Relaxed structures: HfPt2SeTe5

In HfPt2SeTe5, every Hf atom was replaced by Ti, Zr or Nb. Each began in the structure of HfPt2SeTe5, and the atoms and the lattice relaxed within its symmetry.

TiPt2SeTe5 (P3m1), held on the lattice of HfPt2SeTe5, spin-polarized, relaxed in PBE+D3(BJ) (VASP):
{"group": "P3m1", "cell": {"a": 3.971, "c": 16.718}, "sites": [["Pt", "1b", "1/3", "2/3", 0.6724], ["Pt", "1b", "1/3", "2/3", 0.9936], ["Se", "1a", 0, 0, 0.4194], ["Te", "1a", 0, 0, 0.0784], ["Te", "1a", 0, 0, 0.7554], ["Te", "1c", "2/3", "1/3", 0.2411], ["Te", "1c", "2/3", "1/3", 0.5873], ["Te", "1c", "2/3", "1/3", 0.9102], ["Ti", "1b", "1/3", "2/3", 0.3422]]}
